Relaxed structures: SrSnS2

In SrSnS2, a fraction x of the S atoms was replaced by Se. Every composition used one cell of 8 atoms with 4 of these sites, and the atoms and the lattice relaxed.

SrSnS2 (Cm), relaxed in PBEsol (VASP):
{"group": "Cm", "cell": {"a": 5.902, "b": 5.87, "c": 5.921, "beta": 91.05}, "sites": [["S", "2a", 0.0312, 0, 0.4964], ["S", "2a", 0.4967, 0, 0.0334], ["Sn", "2a", 0.4916, 0, 0.4838], ["Sr", "2a", 0.4975, 0.5, 0.9986]]}

Sr2Sn2SeS3 (Cm), relaxed in PBEsol (VASP):
{"group": "Cm", "cell": {"a": 13.339, "b": 5.92, "c": 5.939, "beta": 115.71}, "sites": [["S", "2a", 0.2517, 0, 0.2844], ["S", "2a", 0.4816, 0.5, 0.4804], ["S", "2a", 0.4826, 0, 0.9806], ["Se", "2a", 0.2508, 0.5, 0.7635], ["Sn", "2a", 0.2607, 0.5, 0.2663], ["Sn", "2a", 0.2607, 0, 0.7497], ["Sr", "2a", 0.006, 0, 0.0042], ["Sr", "2a", 0.4936, 0, 0.4927]]}

Sr2Sn2SeS3 (Cm), relaxed in r2SCAN (VASP):
{"group": "Cm", "cell": {"a": 13.47, "b": 5.996, "c": 6.037, "beta": 115.04}, "sites": [["S", "2a", 0.253, 0, 0.2999], ["S", "2a", 0.4771, 0.5, 0.4713], ["S", "2a", 0.4783, 0, 0.9718], ["Se", "2a", 0.252, 0.5, 0.7779], ["Sn", "2a", 0.2626, 0, 0.7478], ["Sn", "2a", 0.2628, 0.5, 0.263], ["Sr", "2a", 0.0071, 0, 0.0004], ["Sr", "2a", 0.4949, 0, 0.4897]]}

SrSnSeS (Cm), unstable to distortion according to a learned potential, relaxed in PBEsol (VASP):
{"group": "Cm", "cell": {"a": 13.443, "b": 5.988, "c": 6.016, "beta": 116.41}, "sites": [["S", "2a", 0.2507, 0, 0.2866], ["S", "2a", 0.486, 0, 0.9838], ["Se", "2a", 0.25, 0.5, 0.7645], ["Se", "2a", 0.487, 0.5, 0.4875], ["Sn", "2a", 0.2532, 0.5, 0.2545], ["Sn", "2a", 0.2623, 0, 0.7458], ["Sr", "2a", 0.0056, 0, 0.0062], ["Sr", "2a", 0.493, 0, 0.4929]]}

SrSnSeS (Cm), unstable to distortion according to a learned potential, relaxed in r2SCAN (VASP):
{"group": "Cm", "cell": {"a": 13.635, "b": 6.068, "c": 6.124, "beta": 116.02}, "sites": [["S", "2a", 0.0195, 0.5, 0.0253], ["S", "2a", 0.2478, 0.5, 0.7016], ["Se", "2a", 0.0178, 0, 0.5197], ["Se", "2a", 0.2488, 0, 0.2184], ["Sn", "2a", 0.2353, 0.5, 0.2568], ["Sn", "2a", 0.2434, 0, 0.7529], ["Sr", "2a", 0.006, 0.5, 0.5086], ["Sr", "2a", 0.4935, 0.5, 0.9949]]}

Sr2Sn2Se3S (Cm), relaxed in PBEsol (VASP):
{"group": "Cm", "cell": {"a": 13.619, "b": 6.029, "c": 6.033, "beta": 116.08}, "sites": [["S", "2a", 0.483, 0, 0.9851], ["Se", "2a", 0.2501, 0.5, 0.7636], ["Se", "2a", 0.2501, 0, 0.2621], ["Se", "2a", 0.4859, 0.5, 0.4885], ["Sn", "2a", 0.2564, 0.5, 0.2546], ["Sn", "2a", 0.2649, 0, 0.7651], ["Sr", "2a", 0.4987, 0, 0.5011], ["Sr", "2a", 0.4987, 0.5, 0.0017]]}

Sr2Sn2Se3S (Cm), relaxed in r2SCAN (VASP):
{"group": "Cm", "cell": {"a": 13.823, "b": 6.106, "c": 6.151, "beta": 115.85}, "sites": [["S", "2a", 0.4786, 0, 0.9758], ["Se", "2a", 0.2512, 0.5, 0.7825], ["Se", "2a", 0.2512, 0, 0.2808], ["Se", "2a", 0.4819, 0.5, 0.4812], ["Sn", "2a", 0.2591, 0.5, 0.2464], ["Sn", "2a", 0.2671, 0, 0.7571], ["Sr", "2a", 0.4993, 0, 0.4983], ["Sr", "2a", 0.4995, 0.5, 0.9997]]}

SrSnSe2 (Cm), relaxed in PBEsol (VASP):
{"group": "Cm", "cell": {"a": 6.109, "b": 6.087, "c": 6.127, "beta": 90.12}, "sites": [["Se", "2a", 0.0021, 0.5, 0.0224], ["Se", "2a", 0.0204, 0, 0.501], ["Sn", "2a", 0.4915, 0, 0.4859], ["Sr", "2a", 0.003, 0, 0.0029]]}
